Relaxed structures: HfTaCN

Films of HfTaCN with (11-20) faces were cut to different thicknesses. Each has the bulk's composition, and bare surfaces. The in-plane lattice was held at the bulk's, and all atoms relaxed.

HfTaCN (R-3m), relaxed in r2SCAN:
{"group": "R-3m", "cell": {"a": 3.184, "c": 31.177}, "sites": [["C", "6c", 0, 0, 0.3747], ["Hf", "6c", 0, 0, 0.2504], ["N", "6c", 0, 0, 0.1268], ["Ta", "3a", 0, 0, 0], ["Ta", "3b", 0, 0, 0.5]]}

HfTaCN (R-3m), relaxed in PBEsol:
{"group": "R-3m", "cell": {"a": 3.168, "c": 30.993}, "sites": [["C", "6c", 0, 0, 0.3746], ["Hf", "6c", 0, 0, 0.2501], ["N", "6c", 0, 0, 0.1269], ["Ta", "3a", 0, 0, 0], ["Ta", "3b", 0, 0, 0.5]]}

The (11-20) surface of HfTaCN (R-3m), 4.8 Å film, relaxed in r2SCAN:
24
Lattice="10.5531 0.0012 0 -0.9616 5.4314 0 0 0 16.1679" pbc="T T F"
C 9.156 0.724 6.461
Hf 2.355 1.433 6.546
Hf 7.237 4 6.546
C 0.436 4.708 6.461
N 6.141 1.964 6.592
N 3.45 3.469 6.592
Ta -0.481 2.716 6.659
Ta 5.277 0.001 6.797
Ta 0 0 8.084
N 3.724 0.777 8.084
Hf 7.701 1.307 8.084
C 0.942 2.03 8.084
Ta 4.796 2.716 8.084
C 8.65 3.403 8.084
Hf 1.891 4.126 8.084
N 5.867 4.655 8.084
Ta 5.277 0.001 9.371
Ta -0.481 2.716 9.509
Hf 2.355 1.433 9.622
N 6.141 1.964 9.575
N 3.45 3.469 9.575
Hf 7.237 4 9.622
C 9.156 0.724 9.707
C 0.436 4.708 9.707

The (11-20) surface of HfTaCN (R-3m), 4.8 Å film, relaxed in PBEsol:
24
Lattice="10.4916 0.0001 0 -0.9565 5.4028 0 0 0 16.1679" pbc="T T F"
C 9.111 0.718 6.466
C 0.424 4.685 6.466
Hf 2.361 1.443 6.559
N 6.116 1.953 6.584
N 3.419 3.45 6.584
Hf 7.174 3.96 6.559
Ta -0.478 2.701 6.66
Ta 5.246 0 6.784
Ta 0 0 8.084
N 3.726 0.759 8.084
Hf 7.655 1.291 8.084
C 0.934 2.025 8.084
Ta 4.768 2.701 8.084
C 8.601 3.377 8.084
Hf 1.88 4.112 8.084
N 5.809 4.644 8.084
Ta 5.246 0 9.384
Ta -0.478 2.701 9.508
Hf 2.361 1.443 9.609
N 6.116 1.953 9.583
N 3.419 3.45 9.583
Hf 7.174 3.96 9.609
C 9.111 0.718 9.702
C 0.424 4.685 9.702

The (11-20) surface of HfTaCN (R-3m), 6.3 Å film, relaxed in r2SCAN:
32
Lattice="10.5531 0.0012 0 -0.9616 5.4314 0 0 0 17.7519" pbc="T T F"
C 9.141 0.721 6.47
Hf 2.324 1.409 6.528
Hf 7.267 4.024 6.528
C 0.45 4.712 6.47
N 6.127 1.951 6.67
Ta -0.481 2.716 6.695
N 3.465 3.482 6.67
Ta 5.277 0.001 6.909
N 3.686 0.799 7.928
N 5.905 4.634 7.928
Ta 0 0 7.967
Hf 7.709 1.307 8.031
C 0.929 2.045 8.034
C 8.662 3.387 8.034
Hf 1.882 4.125 8.031
Ta 4.796 2.716 8.055
Ta 5.277 0.001 9.697
C 9.143 0.671 9.717
Hf 2.363 1.41 9.72
Hf 7.229 4.023 9.72
C 0.448 4.761 9.717
N 6.386 1.918 9.824
Ta -0.481 2.716 9.785
N 3.205 3.514 9.824
Ta 4.796 2.716 10.842
Ta 0 0 11.057
N 3.946 0.766 11.082
N 5.646 4.666 11.082
Hf 7.748 1.308 11.224
Hf 1.843 4.125 11.224
C 0.931 1.996 11.282
C 8.66 3.436 11.282

The (11-20) surface of HfTaCN (R-3m), 6.3 Å film, relaxed in PBEsol:
32
Lattice="10.4916 0.0001 0 -0.9565 5.4028 0 0 0 17.7519" pbc="T T F"
C 9.08 0.724 6.493
C 0.455 4.679 6.493
Hf 2.408 1.393 6.583
N 6.079 1.963 6.625
N 3.456 3.44 6.625
Hf 7.127 4.01 6.583
Ta -0.478 2.701 6.713
Ta 5.246 0 6.799
Ta 0 0 7.955
N 3.75 0.75 8.023
Hf 7.64 1.326 8.032
C 0.933 2.023 8.037
C 8.602 3.38 8.037
Hf 1.895 4.077 8.032
N 5.785 4.653 8.023
Ta 4.768 2.701 8.104
Ta 5.246 0 9.648
C 9.08 0.679 9.714
Hf 2.374 1.375 9.72
N 6.264 1.952 9.729
N 3.271 3.451 9.729
Hf 7.162 4.028 9.72
C 0.455 4.724 9.714
Ta -0.478 2.701 9.797
Ta 0 0 11.039
Ta 4.768 2.701 10.953
N 3.935 0.739 11.127
N 5.6 4.664 11.127
Hf 7.605 1.308 11.169
Hf 1.93 4.095 11.169
C 0.934 1.978 11.259
C 8.601 3.425 11.259

The (11-20) surface of HfTaCN (R-3m), 7.9 Å film, relaxed in r2SCAN:
40
Lattice="10.5531 0.0012 0 -0.9616 5.4314 0 0 0 19.3358" pbc="T T F"
C 9.132 0.74 6.474
C 0.46 4.693 6.474
Hf 2.436 1.381 6.568
N 6.16 1.988 6.598
N 3.431 3.444 6.598
Hf 7.155 4.051 6.568
Ta -0.481 2.716 6.675
Ta 5.277 0.001 6.787
Ta 0 0 7.94
Ta 4.796 2.716 7.923
Hf 7.706 1.333 8.007
C 0.944 2.031 8.017
C 8.647 3.402 8.017
Hf 1.885 4.1 8.007
N 3.824 0.737 8.092
N 5.767 4.695 8.092
Ta 5.277 0.001 9.668
C 9.144 0.67 9.668
Hf 2.355 1.376 9.668
N 6.156 2.017 9.668
Ta -0.481 2.716 9.668
N 3.436 3.416 9.668
Hf 7.236 4.056 9.668
C 0.448 4.762 9.668
N 3.824 0.737 11.243
N 5.767 4.695 11.243
Hf 7.706 1.333 11.329
C 0.944 2.031 11.318
C 8.647 3.402 11.318
Hf 1.885 4.1 11.329
Ta 0 0 11.395
Ta 4.796 2.716 11.413
Ta 5.277 0.001 12.549
N 6.16 1.988 12.737
Ta -0.481 2.716 12.661
N 3.431 3.444 12.737
Hf 2.436 1.381 12.768
Hf 7.155 4.051 12.768
C 9.132 0.74 12.862
C 0.46 4.693 12.862

The (11-20) surface of HfTaCN (R-3m), 7.9 Å film, relaxed in PBEsol:
40
Lattice="10.4916 0.0001 0 -0.9565 5.4028 0 0 0 19.3358" pbc="T T F"
C 9.081 0.731 6.483
C 0.454 4.672 6.483
Hf 2.413 1.386 6.592
N 6.124 1.966 6.592
N 3.411 3.437 6.592
Hf 7.122 4.017 6.592
Ta -0.478 2.701 6.688
Ta 5.246 0 6.799
Ta 4.768 2.701 7.937
Ta 0 0 7.97
Hf 7.658 1.322 8.024
C 0.936 2.023 8.039
C 8.6 3.38 8.039
Hf 1.877 4.081 8.024
N 3.807 0.728 8.095
N 5.728 4.675 8.095
Ta 5.246 0 9.668
C 9.097 0.662 9.668
Hf 2.354 1.374 9.668
N 6.12 2.006 9.668
Ta -0.478 2.701 9.668
N 3.416 3.397 9.668
Hf 7.181 4.029 9.668
C 0.439 4.741 9.668
N 3.807 0.728 11.241
N 5.728 4.675 11.241
Hf 7.658 1.322 11.312
C 0.936 2.023 11.297
C 8.6 3.38 11.297
Hf 1.877 4.081 11.312
Ta 0 0 11.366
Ta 4.768 2.701 11.399
Ta 5.246 0 12.536
Ta -0.478 2.701 12.648
Hf 2.413 1.386 12.743
N 6.124 1.966 12.744
N 3.411 3.437 12.744
Hf 7.122 4.017 12.743
C 9.081 0.731 12.853
C 0.454 4.672 12.853
